Mn2CoNi2 (I4mm)

Mn2CoNi2 was modelled from Fe2CoNi2 (Fmm2; itself made from Fe by substitution) by replacing Fe by Mn.

Quantum ESPRESSO relaxed the cell in PBEsol, with GBRV 1.5 ultrasoft PBEsol pseudopotentials, cutoffs of 50 Ry for the orbitals and 400 Ry for the density, and Gaussian smearing of 0.1 eV. A copy was also relaxed with the machine-learned potential MACE-MPA-0.

Computing times, on virtual CPUs of a shared server
Method | k-points | One run
PBEsol (Quantum ESPRESSO) | 15×15×15 | 6.6 min on 16 CPUs
MACE-MPA-0 | n/a | under 1 s on 1 CPU
One run is the wall time to compute the 5-atom cell from scratch, at fixed geometry with those k-points, plus any analysis of its bands, orbitals and charges, which differs between methods.

The formation energy's elemental references include antiferromagnetic fcc Mn. The spins were started parallel, and another order may lie lower.

data_Mn2CoNi2
_symmetry_space_group_name_H-M 'I4mm'
_symmetry_Int_Tables_number 107
_cell_length_a 2.436
_cell_length_b 2.436
_cell_length_c 17.425
_cell_angle_alpha 90
_cell_angle_beta 90
_cell_angle_gamma 90
loop_
_atom_site_label
_atom_site_fract_x
_atom_site_fract_y
_atom_site_fract_z
Mn1 0 0 0.0013
Mn2 0 0 0.6009
Co1 0 0 0.1988
Ni1 0 0 0.4006
Ni2 0 0 0.7984

At 0 K, MACE-MPA-0 finds no imaginary vibration in a supercell of 80 atoms.

Property | Method and value
Formation energy (eV/atom) | MACE-MPA-0 gives 0.005
Volume per atom (Å³) | MACE-MPA-0 gives 10.95
Bulk modulus (GPa) | MACE-MPA-0 gives 187